Monoclinic Zn4Te3S from first principles

This crystal was built from CdTe (P63mc) by replacing 25% of the Te by S in an ordered pattern, then replacing Cd by Zn, then rearranging the S and Te atoms into a pattern of space group P1.

How was it computed?
GPAW relaxed the cell in PBEsol, with GPAW's PBE PAW data sets, plane waves to 500 eV, Gaussian smearing of 0.02 eV. That geometry also served for the hybrid HSE06 (VASP).

Computing times, on virtual CPUs of a shared server
Method | k-points | One run
PBEsol (GPAW) | 4×4×4 | 8 min on 8 CPUs
LAK (VASP) | 4×4×4 | not given
HSE06 (VASP) | 3×3×2 | not given
One run is the wall time to compute the 16-atom cell from scratch, at fixed geometry with those k-points, plus any analysis of its bands, orbitals and charges, which differs between methods.

Spin-orbit coupling is left out of the properties listed below, though the crystal holds Te. The formation energy's elemental references include the S8 molecule.

Where are the atoms?
The crystal is monoclinic (Cc). Its primitive cell in fractional coordinates:
a, b, c = 7.978, 7.979, 8.306 Å; α, β, γ = 74.96°, 105.03°, 62.62°
Zn 0.3207 0.6765 0.1789
Zn 0.8375 0.1637 0.6652
Zn 0.8661 0.1578 0.1792
Zn 0.3082 0.6711 0.6413
Zn 0.3918 0.1054 0.3211
Zn 0.9168 0.5625 0.8587
Zn 0.9369 0.587 0.3208
Zn 0.4224 0.0789 0.8348
Te 0.5251 0.8522 0.1713
Te 0.0235 0.3593 0.6614
Te 0.5111 0.8505 0.6604
Te 0.6037 0.2735 0.3287
Te 0.1007 0.7608 0.8396
Te 0.6121 0.2707 0.8386
S 0.0234 0.3534 0.1733
S 0.1 0.7767 0.3267

What does the calculation predict?
Method | Band gap (eV) | Formation energy (eV/atom) | Volume per atom (Å³)
PBEsol | 0.87 | −0.462 | 25.43
HSE06 | 1.87 | n/a | n/a

In PBEsol the gap is direct in this ordered cell; the valence edge is mainly Te p; the conduction edge is mainly Zn s and Te s. Local-orbital PW91 in the program SIESTA disagrees on the volume per atom, giving 27.59 Å³.

What is known of its stability?
At 0 K, local-orbital PW91 in the program SIESTA finds no imaginary vibration at the zone centre. In PBEsol another ordering, of space group Cm, lies 5 meV/atom lower.